Relaxed structures: Nb6InPb

Biaxial strain was applied to Nb6InPb in the (001) plane. Positive strain is tensile. The atoms and the rest of the lattice relaxed, so that the only stress is the imposed one.

Nb6InPb (Pm-3), -3% biaxial strain in the (001) plane, relaxed in PBEsol (GPAW):
{"group": "Pmmm", "cell": {"a": 5.118, "b": 5.118, "c": 5.445}, "sites": [["In", "1h", 0.5, 0.5, 0.5], ["Nb", "2k", 0.2623, 0.5, 0], ["Nb", "2n", 0, 0.24, 0.5], ["Nb", "2s", 0.5, 0, 0.2523], ["Pb", "1a", 0, 0, 0]]}

Nb6InPb (Pm-3), -1.5% biaxial strain in the (001) plane, relaxed in PBEsol (GPAW):
{"group": "Pmmm", "cell": {"a": 5.197, "b": 5.197, "c": 5.367}, "sites": [["In", "1h", 0.5, 0.5, 0.5], ["Nb", "2k", 0.2588, 0.5, 0], ["Nb", "2n", 0, 0.2438, 0.5], ["Nb", "2s", 0.5, 0, 0.2519], ["Pb", "1a", 0, 0, 0]]}

Nb6InPb (Pm-3), +1.5% biaxial strain in the (001) plane, relaxed in PBEsol (GPAW):
{"group": "Pmmm", "cell": {"a": 5.201, "b": 5.355, "c": 5.355}, "sites": [["In", "1h", 0.5, 0.5, 0.5], ["Nb", "2k", 0.2503, 0.5, 0], ["Nb", "2n", 0, 0.2451, 0.5], ["Nb", "2s", 0.5, 0, 0.2596], ["Pb", "1a", 0, 0, 0]]}

Nb6InPb (Pm-3), +3% biaxial strain in the (001) plane, relaxed in PBEsol (GPAW):
{"group": "Pmmm", "cell": {"a": 5.148, "b": 5.434, "c": 5.434}, "sites": [["In", "1h", 0.5, 0.5, 0.5], ["Nb", "2k", 0.2498, 0.5, 0], ["Nb", "2n", 0, 0.2419, 0.5], ["Nb", "2s", 0.5, 0, 0.2636], ["Pb", "1a", 0, 0, 0]]}

Nb6InPb (Pm-3), +3% biaxial strain in the (001) plane, other dimensions held, relaxed in PBEsol (GPAW):
{"group": "Pmmm", "cell": {"a": 5.276, "b": 5.434, "c": 5.434}, "sites": [["In", "1h", 0.5, 0.5, 0.5], ["Nb", "2k", 0.2501, 0.5, 0], ["Nb", "2n", 0, 0.2437, 0.5], ["Nb", "2s", 0.5, 0, 0.261], ["Pb", "1a", 0, 0, 0]]}
